Relaxed structures: CoNiCu

Films of CoNiCu with (100) faces were cut to different thicknesses. Each has the bulk's composition, and bare surfaces. The in-plane lattice was held at the bulk's, and all atoms relaxed.

The (100) surface of CoNiCu (I4mm), 3.7 Å film, spin-polarized, relaxed in PBEsol:
9
Lattice="10.5751 0 0 0 2.4649 0 0 0 15.4649" pbc="T T F"
Cu 5.324 1.232 6.485
Ni 8.684 1.232 6.583
Co 1.845 1.232 6.673
Ni 3.628 0 7.732
Co 7.039 0 7.732
Cu 10.504 0 7.732
Co 1.845 1.232 8.792
Ni 8.684 1.232 8.882
Cu 5.324 1.232 8.979

The (100) surface of CoNiCu (I4mm), 4.9 Å film, spin-polarized, relaxed in PBEsol:
12
Lattice="10.5751 0 0 0 2.4649 0 0 0 16.6973" pbc="T T F"
Co 1.954 1.232 6.568
Ni 8.546 1.232 6.566
Cu 5.356 1.232 6.662
Cu 10.529 0 7.399
Ni 3.592 0 7.77
Co 7.036 0 7.897
Co 1.748 1.232 8.8
Ni 8.879 1.232 8.928
Cu 5.241 1.232 9.298
Cu 0.068 0 10.035
Ni 3.259 0 10.131
Co 7.242 0 10.129

The (100) surface of CoNiCu (I4mm), 6.2 Å film, spin-polarized, relaxed in PBEsol:
15
Lattice="10.5751 0 0 0 2.4649 0 0 0 17.9298" pbc="T T F"
Cu 5.316 1.232 6.517
Co 1.824 1.232 6.643
Ni 8.714 1.232 6.608
Ni 3.533 0 7.685
Co 7.063 0 7.748
Cu 10.557 0 7.68
Co 1.845 1.232 8.965
Cu 5.266 1.232 8.965
Ni 8.767 1.232 8.965
Ni 3.533 0 10.245
Co 7.063 0 10.182
Cu 10.557 0 10.249
Co 1.824 1.232 11.287
Ni 8.714 1.232 11.322
Cu 5.316 1.232 11.413
